Crystal record: Mo2Co3RhCu2 (C222)

This crystal was derived from MoRh2Cu (I4/mmm) by replacing 75% of the Rh by Co in an ordered pattern.

Structure relaxed by r2SCAN in our DFT code. Also run on that structure: r2SCAN-L (VASP). Relaxed separately: PBEsol (our DFT code) and the machine-learned potential SevenNet-l3i5.

Computing times, on virtual CPUs of a shared AMD EPYC server
Method | k-points | One run
r2SCAN (our DFT code) | 9×9×7 | 2.1 min on 1 CPU
PBEsol (our DFT code) | 9×9×7 | 74 s on 1 CPU
r2SCAN-L (VASP) | 9×9×7 | not given
r2SCAN+rVV10 (our DFT code) | 9×9×7 | 63 s on 1 CPU
SevenNet-l3i5 | n/a | under 1 s on 1 CPU
One run is the wall time to compute the 8-atom cell from scratch, at fixed geometry with those k-points, plus any analysis of its bands, orbitals and charges, which differs between methods.

The properties listed below are for a state with no moment on Co. r2SCAN-L is an orbital-free form of r2SCAN, which takes the density's Laplacian in place of the kinetic energy density. The density of states is a broadened average over interpolated bands, and can be 20% or more from the value at the Fermi level itself.

Property | r2SCAN | PBEsol | SevenNet-l3i5 | r2SCAN-L
Formation energy (eV/atom) | 0.139 | 0.020 | −0.002 | n/a
Volume per atom (Å³) | 12.16 | 12.02 | 12.53 | n/a
Bulk modulus (GPa) | 258 | 264 | 234 | n/a
Density of states within 0.4 eV of E_F (states/eV per atom) | 0.67 | 0.78 | n/a | 0.74
Shear modulus (GPa) | 103 | 107 | 60 | n/a
Debye temperature from elasticity (K) | 461 | 469 | 356 | n/a

It has no band gap in r2SCAN, and the states at the Fermi level are mainly Co d and Mo d.

At 0 K, PBEsol finds no imaginary vibration at the zone centre. In r2SCAN it is unstable against its elements.

The crystal is orthorhombic, C222 (No. 21), with a = 5.278 Å, b = 6.974 Å, c = 5.288 Å. Its sites are Cu 4k (1/4, 1/4, 0.245); Mo 4k (1/4, 3/4, 0.241); Co 2c (0, 1/2, 1/2), 2a (0, 0, 0), 2b (0, 1/2, 0); Rh 2d (0, 0, 1/2).